Relaxed structures: HfZrB4

In HfZrB4, every Zr atom was replaced by Sc, Ti or Ta. Each began in the structure of HfZrB4, and the atoms and the lattice relaxed within its symmetry.

HfZrB4 (P6/mmm), relaxed in AM05 (VASP):
{"group": "P6/mmm", "cell": {"a": 3.139, "c": 6.942}, "sites": [["B", "4h", "1/3", "2/3", 0.2464], ["Hf", "1a", 0, 0, 0], ["Zr", "1b", 0, 0, 0.5]]}

HfZrB4 (P6/mmm), relaxed in mBEEF (VASP):
{"group": "P6/mmm", "cell": {"a": 3.129, "c": 7.019}, "sites": [["B", "4h", "1/3", "2/3", 0.2455], ["Hf", "1a", 0, 0, 0], ["Zr", "1b", 0, 0, 0.5]]}

HfZrB4 (P6/mmm), relaxed in revTPSS (VASP):
{"group": "P6/mmm", "cell": {"a": 3.144, "c": 6.965}, "sites": [["B", "4h", "1/3", "2/3", 0.2461], ["Hf", "1a", 0, 0, 0], ["Zr", "1b", 0, 0, 0.5]]}

HfScB4 (P6/mmm), relaxed in PBEsol (our DFT code):
{"group": "P6/mmm", "cell": {"a": 3.125, "c": 6.938}, "sites": [["B", "4h", "1/3", "2/3", 0.2485], ["Hf", "1a", 0, 0, 0], ["Sc", "1b", 0, 0, 0.5]]}

HfScB4 (P6/mmm), relaxed in AM05 (VASP):
{"group": "P6/mmm", "cell": {"a": 3.124, "c": 6.928}, "sites": [["B", "4h", "1/3", "2/3", 0.248], ["Hf", "1a", 0, 0, 0], ["Sc", "1b", 0, 0, 0.5]]}

HfScB4 (P6/mmm), relaxed in mBEEF (VASP):
{"group": "P6/mmm", "cell": {"a": 3.119, "c": 7.024}, "sites": [["B", "4h", "1/3", "2/3", 0.2462], ["Hf", "1a", 0, 0, 0], ["Sc", "1b", 0, 0, 0.5]]}

HfScB4 (P6/mmm), relaxed in revTPSS (VASP):
{"group": "P6/mmm", "cell": {"a": 3.13, "c": 6.952}, "sites": [["B", "4h", "1/3", "2/3", 0.2477], ["Hf", "1a", 0, 0, 0], ["Sc", "1b", 0, 0, 0.5]]}

HfScB4 (P6/mmm), relaxed in HSE06 (our DFT code):
{"group": "P6/mmm", "cell": {"a": 3.134, "c": 6.992}, "sites": [["B", "4h", "1/3", "2/3", 0.2489], ["Hf", "1a", 0, 0, 0], ["Sc", "1b", 0, 0, 0.5]]}

HfTiB4 (P6/mmm), relaxed in AM05 (VASP):
{"group": "P6/mmm", "cell": {"a": 3.074, "c": 6.618}, "sites": [["B", "4h", "1/3", "2/3", 0.2627], ["Hf", "1a", 0, 0, 0], ["Ti", "1b", 0, 0, 0.5]]}

HfTiB4 (P6/mmm), relaxed in mBEEF (VASP):
{"group": "P6/mmm", "cell": {"a": 3.064, "c": 6.702}, "sites": [["B", "4h", "1/3", "2/3", 0.2616], ["Hf", "1a", 0, 0, 0], ["Ti", "1b", 0, 0, 0.5]]}

HfTiB4 (P6/mmm), relaxed in revTPSS (VASP):
{"group": "P6/mmm", "cell": {"a": 3.077, "c": 6.642}, "sites": [["B", "4h", "1/3", "2/3", 0.2622], ["Hf", "1a", 0, 0, 0], ["Ti", "1b", 0, 0, 0.5]]}

HfTiB4 (P6/mmm), relaxed in HSE06 (our DFT code):
{"group": "P6/mmm", "cell": {"a": 3.077, "c": 6.684}, "sites": [["B", "4h", "1/3", "2/3", 0.2636], ["Hf", "1a", 0, 0, 0], ["Ti", "1b", 0, 0, 0.5]]}

HfTaB4 (P6/mmm), relaxed in AM05 (VASP):
{"group": "P6/mmm", "cell": {"a": 3.106, "c": 6.693}, "sites": [["B", "4h", "1/3", "2/3", 0.2555], ["Hf", "1a", 0, 0, 0], ["Ta", "1b", 0, 0, 0.5]]}

HfTaB4 (P6/mmm), relaxed in mBEEF (VASP):
{"group": "P6/mmm", "cell": {"a": 3.085, "c": 6.761}, "sites": [["B", "4h", "1/3", "2/3", 0.2556], ["Hf", "1a", 0, 0, 0], ["Ta", "1b", 0, 0, 0.5]]}

HfTaB4 (P6/mmm), relaxed in revTPSS (VASP):
{"group": "P6/mmm", "cell": {"a": 3.109, "c": 6.716}, "sites": [["B", "4h", "1/3", "2/3", 0.2553], ["Hf", "1a", 0, 0, 0], ["Ta", "1b", 0, 0, 0.5]]}

HfTaB4 (P6/mmm), held on the lattice of HfZrB4, relaxed in r2SCAN (our DFT code):
{"group": "P6/mmm", "cell": {"a": 3.151, "c": 7.035}, "sites": [["B", "4h", "1/3", "2/3", 0.2569], ["Hf", "1a", 0, 0, 0], ["Ta", "1b", 0, 0, 0.5]]}

HfTaB4 (P6/mmm), held on the lattice of HfZrB4, relaxed in PBEsol (our DFT code):
{"group": "P6/mmm", "cell": {"a": 3.14, "c": 6.957}, "sites": [["B", "4h", "1/3", "2/3", 0.2566], ["Hf", "1a", 0, 0, 0], ["Ta", "1b", 0, 0, 0.5]]}

HfTaB4 (P6/mmm), held on the lattice of HfZrB4, relaxed in AM05 (VASP):
{"group": "P6/mmm", "cell": {"a": 3.139, "c": 6.942}, "sites": [["B", "4h", "1/3", "2/3", 0.2564], ["Hf", "1a", 0, 0, 0], ["Ta", "1b", 0, 0, 0.5]]}

HfTaB4 (P6/mmm), held on the lattice of HfZrB4, relaxed in mBEEF (VASP):
{"group": "P6/mmm", "cell": {"a": 3.129, "c": 7.018}, "sites": [["B", "4h", "1/3", "2/3", 0.2562], ["Hf", "1a", 0, 0, 0], ["Ta", "1b", 0, 0, 0.5]]}

HfTaB4 (P6/mmm), held on the lattice of HfZrB4, relaxed in revTPSS (VASP):
{"group": "P6/mmm", "cell": {"a": 3.144, "c": 6.965}, "sites": [["B", "4h", "1/3", "2/3", 0.256], ["Hf", "1a", 0, 0, 0], ["Ta", "1b", 0, 0, 0.5]]}

HfTaB4 (P6/mmm), held on the lattice of HfZrB4, relaxed in HSE06 (our DFT code):
{"group": "P6/mmm", "cell": {"a": 3.147, "c": 7.001}, "sites": [["B", "4h", "1/3", "2/3", 0.2568], ["Hf", "1a", 0, 0, 0], ["Ta", "1b", 0, 0, 0.5]]}
